Relaxed structures: NbMo3S8

The amount of N in NbMo3S8 was varied, by putting it in place of one S atom (site 4 of 4) in cells of 48, 24 and 12 atoms. In each cell the atoms and the lattice relaxed.

N substituting for S (site 4 of 4) in NbMo3S8 (Imm2), 3.12% N, relaxed in PBE+D3(BJ):
48
Lattice="6.3717 0.0052 -5.5208 6.3718 -0.0044 5.5209 -1.5937 -11.9474 -2.75" pbc="T T T"
S 4.778 -7.531 -6.436
S 1.594 -10.38 -4.614
S 4.778 -10.392 -4.602
S 7.961 -10.38 -4.614
Mo 4.779 -5.981 -4.597
Mo 7.964 -5.98 -4.597
S 4.791 -1.571 -4.591
S 3.186 -7.532 -3.678
S 6.371 -7.532 -3.677
S 3.185 -4.43 -3.676
S 6.371 -4.431 -3.674
Mo 6.372 -0.025 -3.661
S 3.166 -1.617 -1.866
S 6.372 -1.616 -1.859
S 9.577 -1.616 -1.866
S -0.008 -10.424 -1.81
S 3.174 -10.414 -1.806
S 6.382 -10.414 -1.806
S 9.564 -10.424 -1.81
Mo -0.001 -5.985 -1.836
Mo 3.184 -5.982 -1.837
Mo 6.372 -5.983 -1.837
Mo 9.558 -5.982 -1.835
Nb 1.541 -0.027 -0.985
Nb 11.202 -0.026 -0.985
S 1.592 -7.536 -0.917
S 4.778 -7.531 -0.921
S 7.966 -7.535 -0.917
S 1.59 -4.433 -0.916
S 4.778 -4.433 -0.915
S 7.965 -4.433 -0.914
S 11.152 -4.432 -0.915
Nb 4.771 -0.037 -0.937
Nb 7.973 -0.037 -0.937
Mo 4.778 -11.938 -0.836
S 4.778 -10.225 0.898
Mo 4.779 -5.986 0.924
Mo 7.964 -5.985 0.925
S 1.581 -1.576 0.93
S 4.793 -1.569 0.988
S 7.95 -1.57 0.988
S 3.184 -7.533 1.845
S 6.373 -7.534 1.844
S 3.186 -4.435 1.845
S 6.371 -4.433 1.848
Mo 3.175 -0.023 1.857
Mo 9.569 -0.023 1.857
N 6.372 -0.963 3.66

N substituting for S (site 4 of 4) in NbMo3S8 (Imm2), 6.25% N, relaxed in PBE+D3(BJ):
24
Lattice="-6.3567 0.0001 0.0001 -3.1784 -0.0075 5.5112 1.5891 11.9657 2.7391" pbc="T T T"
S -4.764 1.502 0.941
S -1.593 1.501 0.941
S -3.177 4.409 1.821
S -0.001 4.405 1.825
S -3.182 7.514 1.829
S 0.004 7.514 1.828
S -6.357 1.547 3.654
S -3.179 1.696 3.65
Mo -6.357 5.958 3.663
Mo -3.178 5.954 3.663
S -3.171 10.377 3.699
S -0.009 10.377 3.699
S -4.77 4.407 4.582
S -1.587 4.405 4.581
S -4.766 7.509 4.582
S -1.59 7.511 4.587
Mo -4.768 11.93 4.6
Mo -1.59 11.93 4.665
Mo -7.946 5.95 6.419
Mo -4.767 5.956 6.42
S -4.768 10.318 6.39
N -1.59 10.962 6.402
Nb -6.405 11.903 7.265
Nb -3.131 11.902 7.266

N substituting for S (site 4 of 4) in NbMo3S8 (Imm2), 12.5% N, relaxed in PBE+D3(BJ):
12
Lattice="-3.1675 0 0 0 -0.0835 -5.4925 1.5838 -11.9757 -2.9289" pbc="T T T"
S 0 -10.659 -7.398
S -1.584 -7.615 -6.59
Mo -1.584 -6.035 -4.781
S -1.584 -10.375 -4.719
S -1.584 -1.741 -4.421
S 0 -4.472 -3.886
S 0 -7.573 -3.833
Mo 0 -0.201 -3.434
Mo 0 -5.983 -2.028
N 0 -1.131 -1.688
S -1.584 -4.405 -1.138
Nb -1.584 -0.148 -0.936
